Relaxed structures: NbC

Films of NbC with (001) faces were cut to different thicknesses. Each has the bulk's composition, and bare surfaces. The in-plane lattice was held at the bulk's, and all atoms relaxed.

The (001) surface of NbC (Fm-3m), 4.4 Å film, relaxed in r2SCAN (VASP):
4
Lattice="3.1686 0 0 0 3.1686 0 0 0 15.2239" pbc="T T F"
C 0 0 6.496
Nb 1.584 1.584 6.6
Nb 0 0 8.624
C 1.584 1.584 8.728

The (001) surface of NbC (Fm-3m), 6.7 Å film, relaxed in r2SCAN (VASP):
6
Lattice="3.1686 0 0 0 3.1686 0 0 0 17.4479" pbc="T T F"
C 0 0 6.417
Nb 1.584 1.584 6.639
Nb 0 0 8.724
C 1.584 1.584 8.724
Nb 1.584 1.584 10.809
C 0 0 11.031

The (001) surface of NbC (Fm-3m), 8.9 Å film, relaxed in r2SCAN (VASP):
8
Lattice="3.1686 0 0 0 3.1686 0 0 0 19.6718" pbc="T T F"
C 0 0 6.444
Nb 1.584 1.584 6.615
C 1.584 1.584 8.653
Nb 0 0 8.787
Nb 1.584 1.584 10.885
C 0 0 11.019
Nb 0 0 13.057
C 1.584 1.584 13.227

The (001) surface of NbC (Fm-3m), 11.1 Å film, relaxed in r2SCAN (VASP):
10
Lattice="3.1686 0 0 0 3.1686 0 0 0 21.8958" pbc="T T F"
C 0 0 6.415
Nb 1.584 1.584 6.595
Nb 0 0 8.712
C 1.584 1.584 8.694
C 0 0 10.948
Nb 1.584 1.584 10.948
Nb 0 0 13.184
C 1.584 1.584 13.202
Nb 1.584 1.584 15.301
C 0 0 15.481
